Orthorhombic Ti5Nb from first principles

Ti5Nb was derived from Ti5W (Cmmm) by replacing W by Nb.

We optimised the atoms and lattice with plane-wave PBEsol in our DFT code, keeping the symmetry. For comparison we relaxed it with the hybrid HSE06 (our DFT code) and the machine-learned potential PET-OMat-S.

Computing times, on virtual CPUs of a shared AMD EPYC server
Method | k-points | One run
PBEsol (our DFT code) | 9×9×12 | 56 s on 1 CPU
r2SCAN (VASP) | 9×9×12 | not given
HSE06 (our DFT code) | 7×7×10 | 96 s on 6 CPUs
PET-OMat-S | n/a | under 1 s on 1 CPU
One run is the wall time to compute the 6-atom cell from scratch, at fixed geometry with those k-points, plus any analysis of its bands, orbitals and charges, which differs between methods.

A machine-learned potential finds that this structure, once disturbed, distorts and gains at least 35 meV per atom. HSE06 tends to make a metal's bands too wide and its moments too large, so a GGA is often nearer to measurement. The density of states is a broadened average over interpolated bands, and can be 20% or more from the value at the Fermi level itself.

The crystal is orthorhombic, Cmmm (No. 65), with a = 4.563 Å, b = 13.587 Å, c = 3.235 Å. Its sites are Ti 2a (0, 0, 0), 4i (0, 0.3445, 0), 4j (0, 0.1743, 1/2); Nb 2c (0, 1/2, 1/2).

Method | Formation energy (eV/atom) | Volume per atom (Å³) | Density of states at E_F (states/eV per atom) | Highest phonon at Γ (cm⁻¹)
PBEsol | 0.072 | 16.71 | 1.93 | 231
HSE06 | 0.132 | 17.40 | 0.87 | n/a
PET-OMat-S | 0.074 | 17.42 | n/a | 228

It has no band gap in PBEsol, and the states at the Fermi level are mainly Ti d. It has none in HSE06 either.

At 0 K, PBEsol finds it unstable, with imaginary vibration at the zone centre (down to 60i cm⁻¹). In PBEsol it is unstable against its elements.